Relaxed structures: LiHgI3

In LiHgI3, every I atom was replaced by Cl or Br. Each began in the structure of LiHgI3, and the atoms and the lattice relaxed within its symmetry.

LiHgI3 (C2/m), relaxed in r2SCAN+D3(BJ) (our DFT code):
{"group": "C2/m", "cell": {"a": 14.473, "b": 4.314, "c": 11.773, "beta": 93.83}, "sites": [["Hg", "4i", 0.0666, 0.5, 0.7974], ["I", "4i", 0.125, 0.5, 0.2426], ["I", "4i", 0.1362, 0, 0.931], ["I", "4i", 0.1448, 0.5, 0.5794], ["Li", "4i", 0.1584, 0, 0.4011]]}

LiHgI3 (C2/m), relaxed in rVV10 (our DFT code):
{"group": "C2/m", "cell": {"a": 14.408, "b": 4.351, "c": 11.741, "beta": 94.1}, "sites": [["Hg", "4i", 0.0656, 0.5, 0.8], ["I", "4i", 0.1315, 0.5, 0.2391], ["I", "4i", 0.1371, 0, 0.9397], ["I", "4i", 0.1414, 0.5, 0.5757], ["Li", "4i", 0.1604, 0, 0.398]]}

LiHgI3 (C2/m), relaxed in LDA (VASP):
{"group": "C2/m", "cell": {"a": 14.041, "b": 4.253, "c": 11.358, "beta": 94.61}, "sites": [["Hg", "4i", 0.0679, 0.5, 0.7992], ["I", "4i", 0.1287, 0.5, 0.238], ["I", "4i", 0.1385, 0, 0.9379], ["I", "4i", 0.1436, 0.5, 0.5766], ["Li", "4i", 0.1571, 0, 0.3993]]}

LiHgI3 (C2/m), relaxed in HSE06+D3(BJ) (our DFT code):
{"group": "C2/m", "cell": {"a": 14.064, "b": 4.234, "c": 11.496, "beta": 93.96}, "sites": [["Hg", "4i", 0.0647, 0.5, 0.7998], ["I", "4i", 0.1308, 0.5, 0.2417], ["I", "4i", 0.1358, 0, 0.9374], ["I", "4i", 0.1415, 0.5, 0.5777], ["Li", "4i", 0.1587, 0, 0.4022]]}

LiHgI3 (C2/m), relaxed in optB88-vdW (SIESTA):
{"group": "C2/m", "cell": {"a": 14.336, "b": 4.354, "c": 11.755, "beta": 93.89}, "sites": [["Hg", "4i", 0.0657, 0.5, 0.8011], ["I", "4i", 0.1321, 0.5, 0.2379], ["I", "4i", 0.1359, 0, 0.9398], ["I", "4i", 0.1412, 0.5, 0.5775], ["Li", "4i", 0.1555, 0, 0.3998]]}

LiHgCl3 (C2/m), unstable to distortion according to a learned potential, relaxed in rVV10 (our DFT code):
{"group": "C2/m", "cell": {"a": 12.644, "b": 3.764, "c": 10.35, "beta": 90.14}, "sites": [["Cl", "4i", 0.1312, 0.5, 0.2569], ["Cl", "4i", 0.1392, 0, 0.9476], ["Cl", "4i", 0.1467, 0.5, 0.5809], ["Hg", "4i", 0.0575, 0.5, 0.8133], ["Li", "4i", 0.1617, 0, 0.411]]}

LiHgCl3 (C2/m), unstable to distortion according to a learned potential, relaxed in HSE06+D3(BJ) (our DFT code):
{"group": "C2/m", "cell": {"a": 12.518, "b": 3.729, "c": 10.262, "beta": 90.91}, "sites": [["Cl", "4i", 0.1261, 0.5, 0.2584], ["Cl", "4i", 0.1378, 0, 0.9407], ["Cl", "4i", 0.1479, 0.5, 0.5806], ["Hg", "4i", 0.0622, 0.5, 0.8076], ["Li", "4i", 0.1608, 0, 0.4101]]}

LiHgCl3 (C2/m), unstable to distortion according to a learned potential, relaxed in optB88-vdW (SIESTA):
{"group": "C2/m", "cell": {"a": 12.428, "b": 3.755, "c": 10.379, "beta": 90.34}, "sites": [["Cl", "4i", 0.1357, 0.5, 0.7459], ["Cl", "4i", 0.1382, 0, 0.0473], ["Cl", "4i", 0.1422, 0.5, 0.419], ["Hg", "4i", 0.0578, 0.5, 0.1841], ["Li", "4i", 0.1578, 0, 0.5891]]}

LiHgBr3 (C2/m), relaxed in rVV10 (our DFT code):
{"group": "C2/m", "cell": {"a": 13.365, "b": 4.01, "c": 10.912, "beta": 92.17}, "sites": [["Br", "4i", 0.1329, 0.5, 0.2472], ["Br", "4i", 0.1389, 0, 0.9452], ["Br", "4i", 0.1437, 0.5, 0.5776], ["Hg", "4i", 0.0619, 0.5, 0.807], ["Li", "4i", 0.1611, 0, 0.404]]}

LiHgBr3 (C2/m), relaxed in LDA (VASP):
{"group": "C2/m", "cell": {"a": 13.021, "b": 3.92, "c": 10.543, "beta": 92.74}, "sites": [["Br", "4i", 0.131, 0.5, 0.2455], ["Br", "4i", 0.1397, 0, 0.9445], ["Br", "4i", 0.1455, 0.5, 0.5781], ["Hg", "4i", 0.0641, 0.5, 0.806], ["Li", "4i", 0.1585, 0, 0.4042]]}

LiHgBr3 (C2/m), relaxed in HSE06+D3(BJ) (our DFT code):
{"group": "C2/m", "cell": {"a": 13.159, "b": 3.932, "c": 10.759, "beta": 92.26}, "sites": [["Br", "4i", 0.1296, 0.5, 0.2495], ["Br", "4i", 0.1375, 0, 0.9395], ["Br", "4i", 0.1446, 0.5, 0.5787], ["Hg", "4i", 0.0629, 0.5, 0.804], ["Li", "4i", 0.16, 0, 0.406]]}

LiHgBr3 (C2/m), relaxed in optB88-vdW (SIESTA):
{"group": "C2/m", "cell": {"a": 13.223, "b": 3.994, "c": 10.94, "beta": 91.71}, "sites": [["Br", "4i", 0.1356, 0.5, 0.2457], ["Br", "4i", 0.1373, 0, 0.9471], ["Br", "4i", 0.1415, 0.5, 0.5788], ["Hg", "4i", 0.0613, 0.5, 0.8086], ["Li", "4i", 0.1569, 0, 0.405]]}
